Relaxed structures: ZnSnAs2

In ZnSnAs2, one Zn atom in 8 was replaced by Ga, Cd or In. All runs used one cell of 32 atoms, in which the atoms and the lattice relaxed.

ZnSnAs2 (I-42d), relaxed in r2SCAN+D3(BJ):
{"group": "I-42d", "cell": {"a": 5.839, "c": 11.678}, "sites": [["As", "8d", 0.2265, 0.25, 0.125], ["Sn", "4b", 0, 0, 0.5], ["Zn", "4a", 0, 0, 0]]}

Ga substituting for Zn in ZnSnAs2 (I-42d), 1 in 8, relaxed in r2SCAN:
{"group": "I-4", "cell": {"a": 8.337, "c": 23.549}, "sites": [["As", "8g", 0.0116, 0.7611, 0.0629], ["As", "8g", 0.0117, 0.7633, 0.5628], ["As", "8g", 0.0119, 0.2642, 0.3131], ["As", "8g", 0.0122, 0.2614, 0.8117], ["Ga", "2a", 0, 0, 0], ["Sn", "4e", 0, 0, 0.2512], ["Sn", "4f", 0, 0.5, 0.5017], ["Sn", "8g", 0.248, 0.2518, 0.6258], ["Zn", "2b", 0, 0, 0.5], ["Zn", "2c", 0, 0.5, 0.25], ["Zn", "2d", 0, 0.5, 0.75], ["Zn", "8g", 0.2478, 0.7479, 0.6255]]}

Ga substituting for Zn in ZnSnAs2 (I-42d), 1 in 8, relaxed in PBEsol:
{"group": "I-4", "cell": {"a": 8.307, "c": 23.451}, "sites": [["As", "8g", 0.0128, 0.761, 0.0632], ["As", "8g", 0.0128, 0.7647, 0.5629], ["As", "8g", 0.0131, 0.2654, 0.3131], ["As", "8g", 0.0132, 0.2625, 0.8116], ["Ga", "2a", 0, 0, 0], ["Sn", "4e", 0, 0, 0.2513], ["Sn", "4f", 0, 0.5, 0.5019], ["Sn", "8g", 0.248, 0.2517, 0.6258], ["Zn", "2b", 0, 0, 0.5], ["Zn", "2c", 0, 0.5, 0.25], ["Zn", "2d", 0, 0.5, 0.75], ["Zn", "8g", 0.2478, 0.7479, 0.6256]]}

Ga substituting for Zn in ZnSnAs2 (I-42d), 1 in 8, relaxed in r2SCAN+D3(BJ):
{"group": "I-4", "cell": {"a": 8.292, "c": 23.422}, "sites": [["As", "8g", 0.012, 0.7611, 0.0629], ["As", "8g", 0.0121, 0.7635, 0.5628], ["As", "8g", 0.0124, 0.2644, 0.3132], ["As", "8g", 0.0126, 0.2615, 0.8116], ["Ga", "2a", 0, 0, 0], ["Sn", "4e", 0, 0, 0.2513], ["Sn", "4f", 0, 0.5, 0.5018], ["Sn", "8g", 0.248, 0.2518, 0.6258], ["Zn", "2b", 0, 0, 0.5], ["Zn", "2c", 0, 0.5, 0.25], ["Zn", "2d", 0, 0.5, 0.75], ["Zn", "8g", 0.2479, 0.2521, 0.8745]]}

Cd substituting for Zn in ZnSnAs2 (I-42d), 1 in 8, relaxed in r2SCAN:
{"group": "I-4", "cell": {"a": 8.347, "c": 23.579}, "sites": [["As", "8g", 0.0102, 0.263, 0.8131], ["As", "8g", 0.0112, 0.7614, 0.5621], ["As", "8g", 0.0116, 0.2582, 0.3108], ["As", "8g", 0.0124, 0.7501, 0.0667], ["Cd", "2a", 0, 0, 0], ["Sn", "4e", 0, 0, 0.2478], ["Sn", "4f", 0, 0.5, 0.0006], ["Sn", "8g", 0.2468, 0.7527, 0.3742], ["Zn", "2b", 0, 0, 0.5], ["Zn", "2c", 0, 0.5, 0.25], ["Zn", "2d", 0, 0.5, 0.75], ["Zn", "8g", 0.2451, 0.752, 0.6265]]}

Cd substituting for Zn in ZnSnAs2 (I-42d), 1 in 8, relaxed in PBEsol:
{"group": "I-4", "cell": {"a": 8.319, "c": 23.478}, "sites": [["As", "8g", 0.0113, 0.2643, 0.8131], ["As", "8g", 0.0123, 0.7627, 0.562], ["As", "8g", 0.0128, 0.2595, 0.3108], ["As", "8g", 0.0139, 0.7516, 0.0667], ["Cd", "2a", 0, 0, 0], ["Sn", "4e", 0, 0, 0.2478], ["Sn", "4f", 0, 0.5, 0.0006], ["Sn", "8g", 0.2469, 0.7526, 0.3742], ["Zn", "2b", 0, 0, 0.5], ["Zn", "2c", 0, 0.5, 0.25], ["Zn", "2d", 0, 0.5, 0.75], ["Zn", "8g", 0.2447, 0.752, 0.6265]]}

Cd substituting for Zn in ZnSnAs2 (I-42d), 1 in 8, relaxed in r2SCAN+D3(BJ):
{"group": "I-4", "cell": {"a": 8.302, "c": 23.451}, "sites": [["As", "8g", 0.0103, 0.2634, 0.8132], ["As", "8g", 0.0115, 0.7617, 0.562], ["As", "8g", 0.0119, 0.2584, 0.3107], ["As", "8g", 0.0127, 0.7503, 0.0668], ["Cd", "2a", 0, 0, 0], ["Sn", "4e", 0, 0, 0.2477], ["Sn", "4f", 0, 0.5, 0.0006], ["Sn", "8g", 0.2468, 0.7528, 0.3742], ["Zn", "2b", 0, 0, 0.5], ["Zn", "2c", 0, 0.5, 0.25], ["Zn", "2d", 0, 0.5, 0.75], ["Zn", "8g", 0.2449, 0.7521, 0.6265]]}

In substituting for Zn in ZnSnAs2 (I-42d), 1 in 8, relaxed in r2SCAN:
{"group": "I-4", "cell": {"a": 8.374, "c": 23.671}, "sites": [["As", "8g", 0.0115, 0.263, 0.8124], ["As", "8g", 0.0121, 0.7641, 0.5626], ["As", "8g", 0.0126, 0.2604, 0.3112], ["As", "8g", 0.0129, 0.7479, 0.0668], ["In", "2a", 0, 0, 0], ["Sn", "4e", 0, 0, 0.2488], ["Sn", "4f", 0, 0.5, 0.502], ["Sn", "8g", 0.2452, 0.248, 0.6267], ["Zn", "2b", 0, 0, 0.5], ["Zn", "2c", 0, 0.5, 0.25], ["Zn", "2d", 0, 0.5, 0.75], ["Zn", "8g", 0.2432, 0.7507, 0.627]]}

In substituting for Zn in ZnSnAs2 (I-42d), 1 in 8, relaxed in PBEsol:
{"group": "I-4", "cell": {"a": 8.345, "c": 23.566}, "sites": [["As", "8g", 0.0124, 0.2642, 0.8124], ["As", "8g", 0.0131, 0.7652, 0.5625], ["As", "8g", 0.0136, 0.2615, 0.3112], ["As", "8g", 0.0143, 0.7482, 0.067], ["In", "2a", 0, 0, 0], ["Sn", "4e", 0, 0, 0.2488], ["Sn", "4f", 0, 0.5, 0.502], ["Sn", "8g", 0.2452, 0.248, 0.6267], ["Zn", "2b", 0, 0, 0.5], ["Zn", "2c", 0, 0.5, 0.25], ["Zn", "2d", 0, 0.5, 0.75], ["Zn", "8g", 0.2428, 0.7506, 0.627]]}

In substituting for Zn in ZnSnAs2 (I-42d), 1 in 8, relaxed in r2SCAN+D3(BJ):
{"group": "I-4", "cell": {"a": 8.33, "c": 23.543}, "sites": [["As", "8g", 0.0117, 0.2633, 0.8125], ["As", "8g", 0.0123, 0.7644, 0.5625], ["As", "8g", 0.0128, 0.2606, 0.3111], ["As", "8g", 0.0131, 0.7479, 0.0669], ["In", "2a", 0, 0, 0], ["Sn", "4e", 0, 0, 0.2487], ["Sn", "4f", 0, 0.5, 0.5021], ["Sn", "8g", 0.2451, 0.2479, 0.6267], ["Zn", "2b", 0, 0, 0.5], ["Zn", "2c", 0, 0.5, 0.25], ["Zn", "2d", 0, 0.5, 0.75], ["Zn", "8g", 0.2432, 0.7508, 0.627]]}
